Relaxed structures: Fe3Co

One point defect at a time was put into Fe3Co: Co-on-Fe antisite (site 3 of 3); O interstitial. The perfect cell has 32 atoms. Its lattice was held, and the atoms relaxed.

Fe3Co (I4/mmm), spin-polarized, relaxed in PBEsol:
{"group": "I4/mmm", "cell": {"a": 3.963, "c": 11.21}, "sites": [["Co", "4e", 0, 0, 0.3749], ["Fe", "4c", 0, 0.5, 0], ["Fe", "4d", 0, 0.5, 0.25], ["Fe", "4e", 0, 0, 0.1247]]}

A neutral Co-on-Fe antisite (site 3 of 3) in Fe3Co (I4/mmm), 32-atom cell, spin-polarized, relaxed in PBEsol:
{"group": "I4mm", "cell": {"a": 5.605, "c": 22.419}, "sites": [["Co", "2a", 0, 0, 0.1875], ["Co", "2a", 0, 0, 0.3126], ["Co", "2a", 0, 0, 0.4374], ["Co", "2a", 0, 0, 0.6875], ["Co", "2a", 0, 0, 0.8125], ["Co", "4b", 0, 0.5, 0.0625], ["Co", "4b", 0, 0.5, 0.4375], ["Fe", "2a", 0, 0, 0.0624], ["Fe", "2a", 0, 0, 0.5623], ["Fe", "2a", 0, 0, 0.9376], ["Fe", "4b", 0, 0.5, 0.1876], ["Fe", "4b", 0, 0.5, 0.3125], ["Fe", "8c", 0.2499, 0.2499, 0.25], ["Fe", "8c", 0.2499, 0.2499, 0.625], ["Fe", "8c", 0.25, 0.25, 0.5], ["Fe", "8c", 0.25, 0.25, 0.375]]}

A neutral O interstitial in Fe3Co (I4/mmm), 32-atom cell, spin-polarized, relaxed in PBEsol:
33
Lattice="-3.9632 3.9632 0 3.9632 3.9632 0 0 3.9632 -11.2096" pbc="T T T"
Fe 0.047 5.898 -11.101
Fe 1.966 7.941 -11.139
Fe -2.088 8.034 -11.101
Fe -0.045 9.952 -11.139
Fe -0.039 3.984 -9.725
Co -2.026 5.96 -9.721
Co 1.964 5.987 -9.721
Fe -0.026 7.961 -9.737
Fe -0.034 5.975 -8.351
Fe -2.012 7.953 -8.35
Fe 1.948 7.957 -8.343
Fe -0.029 9.935 -8.343
Co -0.031 3.993 -6.971
Fe -2.013 5.974 -6.966
Fe 1.948 5.971 -6.971
Co -0.032 7.954 -6.971
Fe -0.035 2.015 -5.59
Fe -2.009 3.988 -5.59
Fe 1.951 3.991 -5.589
Fe -0.032 5.974 -5.589
Co -0.031 3.993 -4.203
Fe -2.023 5.963 -4.213
Fe 1.952 5.975 -4.207
Co -0.019 7.968 -4.21
Fe 1.983 3.958 -2.854
Fe -0.065 6.006 -2.854
Fe -0.016 2.006 -2.814
Fe -2.017 4.007 -2.814
Fe 0.131 4.154 -1.47
Co 1.798 5.821 -1.496
Co -1.995 5.991 -1.39
Fe -0.038 7.949 -1.377
O -1.014 3.01 -0.864
